ZrMnCoAl (F-43m)

This crystal was modelled from NbMnCoAl (F-43m; itself made from NbOs2Al by substitution) by replacing Nb by Zr.

PBE: plane-wave DFT (VASP), gave the structure
SevenNet-0: machine-learned potential, relaxed for itself
rSCAN: meta-GGA DFT (VASP), relaxed for itself

Computing times, on virtual CPUs of a shared server
Method | k-points | One run
PBE (VASP) | 11×11×11 | 10 min on 1 CPU
rSCAN (VASP) | 11×11×11 | 3.4 min on 8 CPUs
SevenNet-0 | n/a | under 1 s on 1 CPU
One run is the wall time to compute the 4-atom cell from scratch, at fixed geometry with those k-points, plus any analysis of its bands, orbitals and charges, which differs between methods.

The density of states is a broadened average over interpolated bands, and can be 20% or more from the value at the Fermi level itself. The formation energy's elemental references include antiferromagnetic fcc Mn. The Fermi velocity is from interpolated bands, which at times puts it 10 to 20% too low. Bulk ZrMnCoAl was computed with parallel spins. At its relaxed geometry under PBE, the lower of two antiparallel starts ends about 15 meV per magnetic atom higher, and no other order was tried.

{"space_group": "F-43m (No. 216)", "abc_angstrom": [6.085, 6.085, 6.085], "angles": [90, 90, 90], "sites": [["Al", "4b", 0, 0, 0.5], ["Mn", "4d", 0.25, 0.25, 0.75], ["Co", "4c", 0.25, 0.25, 0.25], ["Zr", "4a", 0, 0, 0]]}

At 0 K, SevenNet-0 finds no imaginary vibration in a supercell of 32 atoms.

Property | PBE | SevenNet-0 | rSCAN
Formation energy (eV/atom) | −0.314 | −0.398 | n/a
Spin moment per atom (μB) | 0.24 | n/a | 1.25
Volume per atom (Å³) | 14.08 | 14.33 | n/a
Bulk modulus (GPa) | n/a | 134 | n/a
Density of states at E_F (states/eV per atom) | 1.32 | n/a | 0.18
Mean Fermi velocity (10⁵ m/s) | 1.4 | n/a | 5.5

It has no band gap in PBE, and the states at the Fermi level are mainly Mn d and Co d.